Relaxed structures: FeRhNi4

In FeRhNi4, every Ni atom was replaced by Co, Cu or Pt. Each began in the structure of FeRhNi4, and the atoms and the lattice relaxed within its symmetry.

FeRhNi4 (Amm2), spin-polarized, relaxed in HISS (doubtful):
{"group": "Amm2", "cell": {"a": 4.208, "b": 7.634, "c": 4.701}, "sites": [["Fe", "2a", 0, 0, 0.9765], ["Ni", "4d", 0, 0.1676, 0.4817], ["Ni", "4e", 0.5, 0.1671, 0.1637], ["Rh", "2b", 0.5, 0, 0.6717]]}

FeRhCu4 (Amm2), spin-polarized, relaxed in r2SCAN:
{"group": "Amm2", "cell": {"a": 4.193, "b": 7.733, "c": 4.484}, "sites": [["Cu", "4d", 0, 0.1699, 0.4793], ["Cu", "4e", 0.5, 0.1673, 0.1675], ["Fe", "2a", 0, 0, 0.9766], ["Rh", "2b", 0.5, 0, 0.6686]]}

FeRhCu4 (Amm2), spin-polarized, relaxed in HSE06:
{"group": "Amm2", "cell": {"a": 4.234, "b": 7.8, "c": 4.606}, "sites": [["Cu", "4d", 0, 0.1692, 0.481], ["Cu", "4e", 0.5, 0.1683, 0.1683], ["Fe", "2a", 0, 0, 0.9731], ["Rh", "2b", 0.5, 0, 0.6671]]}

FeRhCu4 (Amm2), spin-polarized, relaxed in HISS:
{"group": "Amm2", "cell": {"a": 4.234, "b": 7.813, "c": 4.614}, "sites": [["Cu", "4d", 0, 0.1695, 0.4813], ["Cu", "4e", 0.5, 0.1691, 0.1683], ["Fe", "2a", 0, 0, 0.9733], ["Rh", "2b", 0.5, 0, 0.6663]]}

FeRhPt4 (Amm2), spin-polarized, relaxed in PBEsol:
{"group": "Amm2", "cell": {"a": 4.462, "b": 8.193, "c": 4.719}, "sites": [["Fe", "2a", 0, 0, 0.0102], ["Pt", "4d", 0, 0.1652, 0.506], ["Pt", "4e", 0.5, 0.1651, 0.8464], ["Rh", "2b", 0.5, 0, 0.3462]]}

FeRhPt4 (Amm2), spin-polarized, relaxed in HSE06 (doubtful):
{"group": "Amm2", "cell": {"a": 4.484, "b": 8.239, "c": 4.789}, "sites": [["Fe", "2a", 0, 0, 0.988], ["Pt", "4d", 0, 0.1662, 0.489], ["Pt", "4e", 0.5, 0.167, 0.1591], ["Rh", "2b", 0.5, 0, 0.6547]]}

FeRhPt4 (Amm2), spin-polarized, relaxed in HISS (doubtful):
{"group": "Amm2", "cell": {"a": 4.503, "b": 8.226, "c": 4.778}, "sites": [["Fe", "2a", 0, 0, 0.0001], ["Pt", "4d", 0, 0.1689, 0.488], ["Pt", "4e", 0.5, 0.1665, 0.1576], ["Rh", "2b", 0.5, 0, 0.6476]]}

FeRhPt4 (Amm2), held on the lattice of FeRhNi4, spin-polarized, relaxed in PBEsol:
{"group": "Amm2", "cell": {"a": 4.073, "b": 7.55, "c": 4.36}, "sites": [["Fe", "2a", 0, 0, 0.9887], ["Pt", "4d", 0, 0.1652, 0.4936], ["Pt", "4e", 0.5, 0.163, 0.1513], ["Rh", "2b", 0.5, 0, 0.6604]]}

FeRhPt4 (Amm2), held on the lattice of FeRhNi4, spin-polarized, relaxed in HSE06 (doubtful):
{"group": "Amm2", "cell": {"a": 4.155, "b": 7.553, "c": 4.576}, "sites": [["Fe", "2a", 0, 0, 0.9819], ["Pt", "4d", 0, 0.1672, 0.4857], ["Pt", "4e", 0.5, 0.166, 0.16], ["Rh", "2b", 0.5, 0, 0.6657]]}

FeRhPt4 (Amm2), held on the lattice of FeRhNi4, spin-polarized, relaxed in HISS (doubtful):
{"group": "Amm2", "cell": {"a": 4.199, "b": 7.831, "c": 4.571}, "sites": [["Fe", "2a", 0, 0, 0.9858], ["Pt", "4d", 0, 0.1659, 0.4886], ["Pt", "4e", 0.5, 0.1656, 0.1576], ["Rh", "2b", 0.5, 0, 0.6608]]}
